Relaxed structures: InAlO3

Biaxial strain was applied to InAlO3 in the (010) plane. Positive strain is tensile. Indices refer to the conventional cell of the ordered crystal (Cm). The atoms and the rest of the lattice relaxed, so that the only stress is the imposed one.

InAlO3 (Cm), -0.8% biaxial strain in the (010) plane, relaxed in PBEsol (VASP):
{"group": "Cm", "cell": {"a": 11.939, "b": 3.15, "c": 5.868, "beta": 95.99}, "sites": [["Al", "2a", 0.1072, 0, 0.8276], ["Al", "2a", 0.1515, 0.5, 0.3431], ["In", "2a", 0.3573, 0, 0.6148], ["In", "2a", 0.431, 0.5, 0.1395], ["O", "2a", 0.0262, 0.5, 0.8169], ["O", "2a", 0.1383, 0, 0.1318], ["O", "2a", 0.1629, 0, 0.5612], ["O", "2a", 0.3067, 0.5, 0.3731], ["O", "2a", 0.324, 0.5, 0.8493], ["O", "2a", 0.4948, 0, 0.3427]]}

InAlO3 (Cm), +0.8% biaxial strain in the (010) plane, relaxed in PBEsol (VASP):
{"group": "Cm", "cell": {"a": 12.132, "b": 3.124, "c": 5.963, "beta": 95.99}, "sites": [["Al", "2a", 0.3484, 0, 0.6579], ["Al", "2a", 0.3941, 0.5, 0.1732], ["In", "2a", 0.0702, 0, 0.8582], ["In", "2a", 0.1435, 0.5, 0.3834], ["O", "2a", 0.0043, 0.5, 0.659], ["O", "2a", 0.1729, 0, 0.1488], ["O", "2a", 0.1935, 0, 0.6255], ["O", "2a", 0.3369, 0.5, 0.4373], ["O", "2a", 0.3617, 0.5, 0.8701], ["O", "2a", 0.4742, 0, 0.1865]]}

InAlO3 (Cm), +1.6% biaxial strain in the (010) plane, relaxed in PBEsol (VASP):
{"group": "Cm", "cell": {"a": 12.228, "b": 3.113, "c": 6.01, "beta": 95.99}, "sites": [["Al", "2a", 0.1052, 0, 0.8262], ["Al", "2a", 0.1516, 0.5, 0.3411], ["In", "2a", 0.3558, 0, 0.618], ["In", "2a", 0.429, 0.5, 0.1433], ["O", "2a", 0.0255, 0.5, 0.8117], ["O", "2a", 0.1385, 0, 0.1287], ["O", "2a", 0.1631, 0, 0.5633], ["O", "2a", 0.3065, 0.5, 0.3756], ["O", "2a", 0.3284, 0.5, 0.8525], ["O", "2a", 0.4963, 0, 0.3396]]}

InAlO3 (Cm), +1.6% biaxial strain in the (010) plane, other dimensions held, relaxed in PBEsol (VASP):
{"group": "Cm", "cell": {"a": 12.228, "b": 3.137, "c": 6.01, "beta": 95.99}, "sites": [["Al", "2a", 0.1043, 0, 0.8255], ["Al", "2a", 0.1515, 0.5, 0.341], ["In", "2a", 0.3554, 0, 0.6187], ["In", "2a", 0.4294, 0.5, 0.1446], ["O", "2a", 0.0259, 0.5, 0.8107], ["O", "2a", 0.138, 0, 0.1284], ["O", "2a", 0.1631, 0, 0.5633], ["O", "2a", 0.3064, 0.5, 0.3765], ["O", "2a", 0.3297, 0.5, 0.8523], ["O", "2a", 0.4962, 0, 0.339]]}
